MgCd2Zn2Se5 (C2/m)

MgCd2Zn2Se5 was derived from MgCd2Zn2Te5 (C2/m; itself made from ZnTe by substitution) by replacing Te by Se.

Method
The geometry is from PBE (VASP, 520 eV cutoff) under symmetry constraints. Values from the machine-learned potential MACE-MPA-0 follow a separate relaxation.

Computing times, on virtual CPUs of a shared server
Method | k-points | One run
PBE (VASP) | 6×6×5 | 3.2 min on 4 CPUs
TPSS (VASP) | 6×6×5 | 19 min on 8 CPUs
MACE-MPA-0 | n/a | under 1 s on 1 CPU
One run is the wall time to compute the 10-atom cell from scratch, at fixed geometry with those k-points, plus any analysis of its bands, orbitals and charges, which differs between methods.

A machine-learned potential finds that this structure, once disturbed, distorts and gains at least 74 meV per atom. The density of states is a broadened average over interpolated bands, and can be 20% or more from the value at the Fermi level itself. The orbitals' densities at the program's own Fermi level add up to more than the PBE density of states. Two such values in three are over 10% too low, and some by half.

Properties
Formation energy (eV/atom): PBE gives −0.574, MACE-MPA-0 gives −0.591
Volume per atom (Å³): PBE gives 21.52, MACE-MPA-0 gives 21.43
Density of states at E_F (states/eV per atom): PBE gives 0.12

It has no band gap in PBE, and the states at the Fermi level are mainly Se p.

Stability
At 0 K, MACE-MPA-0 finds it unstable, with imaginary vibration at the zone centre (down to 65i cm⁻¹).

Structure
The crystal is monoclinic, C2/m (No. 12), with a = 12.391 Å, b = 5.585 Å, c = 8.755 Å, β = 134.7°. Its sites are Mg 2a (0, 0, 0); Zn 4i (0.2045, 0, 0.606); Cd 4i (0.3990, 0, 0.204); Se 4i (0.0952, 0, 0.780), 4i (0.2858, 0, 0.396), 2b (0, 1/2, 0).